MnFeCd (Pnma)

MnFeCd was derived from MnFeGa (Pnma) by replacing Ga by Cd.

Method
We optimised the atoms and lattice with plane-wave PBEsol, keeping the symmetry. For comparison we relaxed it with the hybrid HSE06, the machine-learned potential SevenNet-l3i5 and r2SCAN.

Computing times, on virtual CPUs of a shared AMD EPYC server
Method | k-points | One run
PBEsol | 6×8×4 | 78 s on 2 CPUs
r2SCAN | 6×8×4 | 1.9 min on 2 CPUs
HSE06 | 6×8×4 | 2 min on 16 CPUs
SevenNet-l3i5 | n/a | under 1 s on 1 CPU
PBEsol+DMFT (w2dynamics) | 8×8×4 | not given
One run is the wall time to compute the 12-atom cell from scratch, at fixed geometry with those k-points, plus any analysis of its bands, orbitals and charges, which differs between methods. DMFT's k-points and times are for primitive cells, which can have fewer atoms, and one run covers its bands and all the iterations of its loop.

The formation energy's elemental references include antiferromagnetic fcc Mn. HSE06 tends to make a metal's bands too wide and its moments too large, so a GGA is often nearer to measurement. The density of states is a broadened average over interpolated bands, and can be 20% or more from the value at the Fermi level itself. Bulk MnFeCd was computed with parallel spins. At its relaxed geometry under PBEsol, the lower of two antiparallel starts ends within 15 meV per magnetic atom, so the true order is left open.

Structure
The crystal is orthorhombic, Pnma (No. 62), with a = 4.785 Å, b = 4.470 Å, c = 8.093 Å. Its sites are Mn 4c (0.181, 1/4, 0.828); Fe 4c (0.132, 1/4, 0.509); Cd 4c (0.145, 1/4, 0.157).

Stability
At 0 K, PBEsol finds no imaginary vibration at the zone centre. In PBEsol it is unstable against its elements.

Properties
Property | PBEsol | HSE06 | SevenNet-l3i5 | r2SCAN
Formation energy (eV/atom) | 0.428 | n/a | 0.316 | 0.229
Spin moment per atom (μB) | 1.85 | 2.44 | n/a | 2.23
Volume per atom (Å³) | 14.42 | n/a | 15.62 | 15.84
Bulk modulus (GPa) | 96 | n/a | 90 | 96
Density of states within 0.4 eV of E_F (states/eV per atom) | 0.97 | 0.30 | n/a | 0.57
Shear modulus (GPa) | 34 | n/a | 38 | 38
Debye temperature from elasticity (K) | 274 | n/a | 291 | 294
Highest phonon at Γ (cm⁻¹) | 241 | n/a | 240 | 230

It has no band gap in PBEsol, and the states at the Fermi level are mainly Fe d and Mn d. It has none in HSE06 either. Dynamical mean-field theory (PBEsol+DMFT in w2dynamics; U = 6.6 eV and J = 0.82 eV on Fe d; U = 6 eV and J = 0.76 eV on Mn d) describes the paramagnet at 600 K. Such results depend on U and J. The paramagnet is a bad metal, in which d electrons of Mn scatter too strongly to form quasiparticles, so it has no mass enhancement. It has unscreened d moments of up to 3.3 μB.